Relaxed structures: HCdOCl

In HCdOCl, one O atom in 8 was replaced by N, F or P. All runs used one cell of 32 atoms, in which the atoms and the lattice relaxed.

HCdOCl (P63mc), relaxed in r2SCAN (our DFT code):
{"group": "P6_3mc", "cell": {"a": 3.687, "c": 10.273}, "sites": [["Cd", "2b", "1/3", "2/3", 0.9909], ["Cl", "2b", "1/3", "2/3", 0.656], ["H", "2a", 0, 0, 0.3192], ["O", "2a", 0, 0, 0.4135]]}

HCdOCl (P63mc), relaxed in r2SCAN+D4 (our DFT code):
{"group": "P6_3mc", "cell": {"a": 3.679, "c": 10.128}, "sites": [["Cd", "2b", "1/3", "2/3", 0.5095], ["Cl", "2b", "1/3", "2/3", 0.8417], ["H", "2a", 0, 0, 0.1824], ["O", "2a", 0, 0, 0.0868]]}

HCdOCl (P63mc), relaxed in PBE (SIESTA):
{"group": "P6_3mc", "cell": {"a": 3.718, "c": 10.346}, "sites": [["Cd", "2b", "1/3", "2/3", 0.0084], ["Cl", "2b", "1/3", "2/3", 0.3438], ["H", "2a", 0, 0, 0.182], ["O", "2a", 0, 0, 0.0862]]}

N substituting for O in HCdOCl (P63mc), 1 in 8, spin-polarized, relaxed in r2SCAN (our DFT code):
{"group": "P3m1", "cell": {"a": 7.355, "c": 10.374}, "sites": [["Cd", "1b", "1/3", "2/3", 0.4963], ["Cd", "1c", "2/3", "1/3", 0.991], ["Cd", "3d", 0.1667, 0.3334, 0.9914], ["Cd", "3d", 0.329, 0.1645, 0.4898], ["Cl", "1b", "1/3", "2/3", 0.1552], ["Cl", "1c", "2/3", "1/3", 0.648], ["Cl", "3d", 0.1673, 0.3347, 0.6592], ["Cl", "3d", 0.3351, 0.1676, 0.1541], ["H", "1a", 0, 0, 0.3121], ["H", "1a", 0, 0, 0.8206], ["H", "3d", 0.0024, 0.5012, 0.8197], ["H", "3d", 0.005, 0.5025, 0.3212], ["N", "1a", 0, 0, 0.4108], ["O", "1a", 0, 0, 0.9139], ["O", "3d", 0.0015, 0.5008, 0.4146], ["O", "3d", 0.5, 0.0001, 0.913]]}

N substituting for O in HCdOCl (P63mc), 1 in 8, spin-polarized, relaxed in PBEsol (our DFT code):
{"group": "P3m1", "cell": {"a": 7.294, "c": 10.298}, "sites": [["Cd", "1b", "1/3", "2/3", 0.4978], ["Cd", "1c", "2/3", "1/3", 0.9922], ["Cd", "3d", 0.1667, 0.3334, 0.9926], ["Cd", "3d", 0.3269, 0.1635, 0.4897], ["Cl", "1b", "1/3", "2/3", 0.1563], ["Cl", "1c", "2/3", "1/3", 0.6454], ["Cl", "3d", 0.1678, 0.3356, 0.6612], ["Cl", "3d", 0.3351, 0.1676, 0.1551], ["H", "1a", 0, 0, 0.312], ["H", "1a", 0, 0, 0.8186], ["H", "3d", 0.0042, 0.5021, 0.8177], ["H", "3d", 0.0068, 0.5034, 0.319], ["N", "1a", 0, 0, 0.4126], ["O", "1a", 0, 0, 0.914], ["O", "3d", 0.002, 0.501, 0.4144], ["O", "3d", 0.5, 0.0001, 0.913]]}

N substituting for O in HCdOCl (P63mc), 1 in 8, spin-polarized, relaxed in r2SCAN+D4 (our DFT code):
{"group": "P3m1", "cell": {"a": 7.337, "c": 10.223}, "sites": [["Cd", "1b", "1/3", "2/3", 0.4958], ["Cd", "1c", "2/3", "1/3", 0.9906], ["Cd", "3d", 0.1667, 0.3335, 0.9911], ["Cd", "3d", 0.3289, 0.1645, 0.4894], ["Cl", "1b", "1/3", "2/3", 0.1577], ["Cl", "1c", "2/3", "1/3", 0.6504], ["Cl", "3d", 0.1672, 0.3343, 0.6615], ["Cl", "3d", 0.3354, 0.1677, 0.1565], ["H", "1a", 0, 0, 0.3101], ["H", "1a", 0, 0, 0.8191], ["H", "3d", 0.0026, 0.5013, 0.8181], ["H", "3d", 0.0047, 0.5024, 0.3195], ["N", "1a", 0, 0, 0.4101], ["O", "1a", 0, 0, 0.9138], ["O", "3d", 0.0015, 0.5007, 0.4143], ["O", "3d", 0.5, 0, 0.9127]]}

N substituting for O in HCdOCl (P63mc), 1 in 8, spin-polarized, relaxed in PBE (SIESTA):
{"group": "P3m1", "cell": {"a": 7.417, "c": 10.437}, "sites": [["Cd", "1b", "1/3", "2/3", 0.4972], ["Cd", "1c", "2/3", "1/3", 0.9908], ["Cd", "3d", 0.1667, 0.3333, 0.9922], ["Cd", "3d", 0.3278, 0.1639, 0.4899], ["Cl", "1b", "1/3", "2/3", 0.1557], ["Cl", "1c", "2/3", "1/3", 0.6468], ["Cl", "3d", 0.1674, 0.3349, 0.6603], ["Cl", "3d", 0.3356, 0.1678, 0.1545], ["H", "1a", 0, 0, 0.311], ["H", "1a", 0, 0, 0.8194], ["H", "3d", 0.0043, 0.5021, 0.8183], ["H", "3d", 0.0063, 0.5031, 0.3199], ["N", "1a", 0, 0, 0.4118], ["O", "1a", 0, 0, 0.9143], ["O", "3d", 0.0003, 0.5002, 0.9132], ["O", "3d", 0.002, 0.501, 0.4149]]}

F substituting for O in HCdOCl (P63mc), 1 in 8, relaxed in r2SCAN (our DFT code):
32
Lattice="7.4857 0.0231 0.0599 -3.7228 6.4481 0 0.0891 0.0515 10.3241" pbc="T T T"
Cl 1.693 0.99 1.748
Cl 5.49 1.089 1.674
Cl 3.677 4.229 1.674
Cl -0.06 4.277 1.721
H 0.583 0.349 3.071
H 5.529 3.205 3.349
H 3.751 0.256 3.366
H 2.087 3.139 3.366
F 0.184 0.119 3.955
O 3.757 0.119 4.327
O 1.971 3.213 4.327
O 5.612 3.253 4.316
Cd 0.05 4.34 4.751
Cd 5.572 1.176 5.179
Cd 3.793 4.256 5.179
Cd 2.047 1.194 5.359
Cl 0.018 2.182 6.693
Cl -1.835 5.392 6.693
Cl 1.967 5.447 6.673
Cl 3.827 2.222 7.025
H -1.729 3.313 8.486
H 1.871 3.267 8.575
H 0.031 6.454 8.575
H 3.774 6.49 8.587
O -1.776 3.286 9.453
O 1.889 3.252 9.544
O 0.027 6.477 9.544
O 3.776 6.491 9.556
Cd 3.822 2.219 10.177
Cd 0.018 2.172 10.27
Cd -1.844 5.396 10.27
Cd 1.904 5.41 10.342

F substituting for O in HCdOCl (P63mc), 1 in 8, relaxed in PBEsol (our DFT code):
32
Lattice="7.4246 0.0267 0.0887 -3.6892 6.3899 0 0.1281 0.074 10.3151" pbc="T T T"
Cl 5.383 1.067 1.674
Cl 3.605 4.148 1.674
Cl -0.095 4.218 1.723
Cl 1.634 0.956 1.769
H 0.595 0.356 3.066
H 3.865 0.31 3.36
H 2.19 3.211 3.36
H 5.479 3.176 3.375
F 0.174 0.113 3.973
O 3.806 0.145 4.33
O 2.018 3.243 4.33
O 5.584 3.236 4.353
Cd 0.08 4.318 4.718
Cd 2.078 1.212 5.317
Cd 5.569 1.191 5.279
Cd 3.805 4.246 5.279
Cl 0.076 2.202 6.67
Cl -1.755 5.373 6.67
Cl 1.996 5.425 6.733
Cl 3.809 2.211 7.063
H -1.666 3.31 8.454
H 1.863 3.237 8.565
H 0.035 6.403 8.565
H 3.767 6.447 8.602
O -1.731 3.273 9.433
O 1.886 3.227 9.546
O 0.038 6.428 9.546
O 3.764 6.446 9.583
Cd 3.815 2.215 10.165
Cd 0.031 2.159 10.292
Cd -1.815 5.356 10.292
Cd 1.899 5.369 10.352

F substituting for O in HCdOCl (P63mc), 1 in 8, relaxed in r2SCAN+D4 (our DFT code):
32
Lattice="7.4694 0.0249 0.0498 -3.7132 6.4314 0 0.0762 0.044 10.1704" pbc="T T T"
Cl 1.705 0.997 1.728
Cl 5.494 1.091 1.673
Cl 3.681 4.231 1.673
Cl -0.051 4.271 1.704
H 0.587 0.352 3.023
H 3.703 0.23 3.298
H 2.039 3.111 3.298
H 5.53 3.206 3.273
F 0.18 0.117 3.906
O 5.601 3.246 4.24
O 3.723 0.107 4.26
O 1.943 3.19 4.26
Cd 0.041 4.324 4.713
Cd 5.554 1.162 5.061
Cd 3.772 4.248 5.061
Cd 2.027 1.183 5.3
Cl 0.002 2.167 6.632
Cl -1.846 5.369 6.632
Cl 1.954 5.428 6.588
Cl 3.821 2.219 6.921
H -1.745 3.293 8.341
H 1.869 3.26 8.421
H 0.034 6.438 8.421
H 3.753 6.467 8.426
O -1.784 3.27 9.307
O 1.881 3.243 9.389
O 0.025 6.458 9.389
O 3.759 6.471 9.394
Cd 3.806 2.21 10.025
Cd 0.013 2.164 10.097
Cd -1.844 5.38 10.097
Cd 1.895 5.395 10.178

F substituting for O in HCdOCl (P63mc), 1 in 8, relaxed in PBE (SIESTA):
32
Lattice="7.5491 0.0274 0.0983 -3.7508 6.4966 0 0.1422 0.0821 10.3867" pbc="T T T"
Cl 5.48 1.086 1.712
Cl 3.67 4.222 1.712
Cl -0.102 4.285 1.723
Cl 1.643 0.961 1.835
H 0.638 0.381 3.086
H 3.886 0.26 3.381
H 2.157 3.255 3.381
H 5.663 3.282 3.392
F 0.186 0.12 4.024
O 3.849 0.13 4.368
O 2.026 3.287 4.368
O 5.717 3.313 4.385
Cd 0.091 4.397 4.891
Cd 5.663 1.211 5.237
Cd 3.869 4.318 5.237
Cd 2.103 1.227 5.356
Cl 0.058 2.217 6.737
Cl -1.813 5.457 6.737
Cl 2.023 5.512 6.754
Cl 3.884 2.255 7.084
H -1.676 3.376 8.502
H 1.935 3.29 8.634
H 0.055 6.546 8.634
H 3.855 6.569 8.676
O -1.739 3.34 9.491
O 1.944 3.286 9.627
O 0.056 6.556 9.627
O 3.847 6.565 9.668
Cd 3.91 2.27 10.243
Cd 0.048 2.208 10.351
Cd -1.825 5.453 10.351
Cd 1.948 5.468 10.429

P substituting for O in HCdOCl (P63mc), 1 in 8, spin-polarized, relaxed in r2SCAN (our DFT code):
{"group": "P3m1", "cell": {"a": 7.434, "c": 10.74}, "sites": [["Cd", "1b", "1/3", "2/3", 0.5023], ["Cd", "1c", "2/3", "1/3", 0.9772], ["Cd", "3d", 0.1671, 0.3343, 0.9912], ["Cd", "3d", 0.3447, 0.1724, 0.504], ["Cl", "1b", "1/3", "2/3", 0.1509], ["Cl", "1c", "2/3", "1/3", 0.6574], ["Cl", "3d", 0.1683, 0.3366, 0.6613], ["Cl", "3d", 0.3452, 0.1726, 0.1385], ["H", "1a", 0, 0, 0.2601], ["H", "1a", 0, 0, 0.8254], ["H", "3d", 0.0016, 0.5008, 0.3344], ["H", "3d", 0.0183, 0.5092, 0.821], ["O", "1a", 0, 0, 0.9155], ["O", "3d", 0.002, 0.501, 0.4247], ["O", "3d", 0.0054, 0.5027, 0.9108], ["P", "1a", 0, 0, 0.3901]]}

P substituting for O in HCdOCl (P63mc), 1 in 8, spin-polarized, relaxed in PBEsol (our DFT code):
{"group": "P3m1", "cell": {"a": 7.382, "c": 10.613}, "sites": [["Cd", "1b", "1/3", "2/3", 0.5049], ["Cd", "1c", "2/3", "1/3", 0.9787], ["Cd", "3d", 0.1671, 0.3342, 0.9925], ["Cd", "3d", 0.344, 0.172, 0.5029], ["Cl", "1b", "1/3", "2/3", 0.1521], ["Cl", "1c", "2/3", "1/3", 0.6558], ["Cl", "3d", 0.1682, 0.3364, 0.6631], ["Cl", "3d", 0.3451, 0.1725, 0.1409], ["H", "1a", 0, 0, 0.2572], ["H", "1a", 0, 0, 0.8239], ["H", "3d", 0.0048, 0.5024, 0.3316], ["H", "3d", 0.0192, 0.5096, 0.8193], ["O", "1a", 0, 0, 0.9163], ["O", "3d", 0.0034, 0.5017, 0.4241], ["O", "3d", 0.0052, 0.5026, 0.9113], ["P", "1a", 0, 0, 0.3906]]}

P substituting for O in HCdOCl (P63mc), 1 in 8, spin-polarized, relaxed in r2SCAN+D4 (our DFT code):
{"group": "P3m1", "cell": {"a": 7.419, "c": 10.53}, "sites": [["Cd", "1b", "1/3", "2/3", 0.4984], ["Cd", "1c", "2/3", "1/3", 0.9749], ["Cd", "3d", 0.1671, 0.3343, 0.9924], ["Cd", "3d", 0.345, 0.1725, 0.5039], ["Cl", "1b", "1/3", "2/3", 0.1563], ["Cl", "1c", "2/3", "1/3", 0.6611], ["Cl", "3d", 0.1689, 0.3378, 0.6637], ["Cl", "3d", 0.3477, 0.1739, 0.1419], ["H", "1a", 0, 0, 0.257], ["H", "1a", 0, 0, 0.8245], ["H", "3d", 0.0214, 0.5107, 0.8195], ["H", "3d", 0.5007, 0.0014, 0.3309], ["O", "1a", 0, 0, 0.9163], ["O", "3d", 0.0008, 0.5004, 0.423], ["O", "3d", 0.0065, 0.5033, 0.9109], ["P", "1a", 0, 0, 0.3893]]}

P substituting for O in HCdOCl (P63mc), 1 in 8, spin-polarized, relaxed in PBE (SIESTA):
{"group": "P3m1", "cell": {"a": 7.51, "c": 10.703}, "sites": [["Cd", "1b", "1/3", "2/3", 0.5007], ["Cd", "1c", "2/3", "1/3", 0.9763], ["Cd", "3d", 0.167, 0.3341, 0.9935], ["Cd", "3d", 0.3447, 0.1724, 0.5025], ["Cl", "1b", "1/3", "2/3", 0.1531], ["Cl", "1c", "2/3", "1/3", 0.6575], ["Cl", "3d", 0.169, 0.338, 0.6616], ["Cl", "3d", 0.3471, 0.1735, 0.1416], ["H", "1a", 0, 0, 0.2588], ["H", "1a", 0, 0, 0.8252], ["H", "3d", 0.0003, 0.5001, 0.3304], ["H", "3d", 0.0219, 0.5109, 0.8201], ["O", "1a", 0, 0, 0.9178], ["O", "3d", 0.0021, 0.501, 0.4231], ["O", "3d", 0.0062, 0.5031, 0.9121], ["P", "1a", 0, 0, 0.3925]]}
